Crystal record: YScNi2Zn (Imm2)

The starting structure is a calculated one from the Open Quantum Materials Database.

We optimised the atoms and lattice with plane-wave r2SCAN in our DFT code, keeping the symmetry. We then ran the hybrid HSE06 (our DFT code) on the result. For comparison we relaxed it with PBEsol (our DFT code) and the machine-learned potential MACE-MPA-0.

Computing times, on virtual CPUs of a shared Intel Xeon server
Method | k-points | One run
r2SCAN (our DFT code) | 12×12×12 | 2.6 min on 2 CPUs
r2SCAN (VASP) | 12×12×12 | not given
PBEsol (our DFT code) | 12×12×12 | 1.9 min on 2 CPUs
r2SCAN (our DFT code, second run) | 12×12×12 | 92 s on 2 CPUs
HSE06 (our DFT code) | 11×11×11 | 2.2 min on 12 CPUs
MACE-MPA-0 | n/a | under 1 s on 1 CPU
One run is the wall time to compute the 5-atom cell from scratch, at fixed geometry with those k-points, plus any analysis of its bands, orbitals and charges, which differs between methods.

The properties listed below are for a state with no moment on Ni. HSE06 tends to make a metal's bands too wide and its moments too large, so a GGA is often nearer to measurement. The density of states is a broadened average over interpolated bands, and can be 20% or more from the value at the Fermi level itself.

Property | Method and value
Formation energy (eV/atom) | r2SCAN gives −0.457, PBEsol gives −0.470, MACE-MPA-0 gives −0.462
Volume per atom (Å³) | r2SCAN gives 16.97, PBEsol gives 16.55, MACE-MPA-0 gives 17.42
Bulk modulus (GPa) | PBEsol gives 107, MACE-MPA-0 gives 91
Density of states at E_F (states/eV per atom) | r2SCAN gives 0.61, HSE06 gives 0.48, PBEsol gives 0.67
Shear modulus (GPa) | PBEsol gives 39, MACE-MPA-0 gives 33
Debye temperature from elasticity (K) | PBEsol gives 323, MACE-MPA-0 gives 300
Highest phonon at Γ (cm⁻¹) | PBEsol gives 239, MACE-MPA-0 gives 212

It has no band gap in r2SCAN. It has none in HSE06 either.

At 0 K, PBEsol finds no imaginary vibration at the zone centre.

The crystal is orthorhombic (Imm2). Its primitive cell in POSCAR format:
YScNi2Zn
1.0
-2.0781 2.6166 3.9017
2.0781 -2.6166 3.9017
2.0781 2.6166 -3.9017
Sc Ni Zn Y
1 2 1 1
Direct
0.5922 0.5922 0
0.5674 0.2977 0.2697
0.028 0.2977 0.7303
0.2968 0.7968 0.5
0.9998 0.9998 0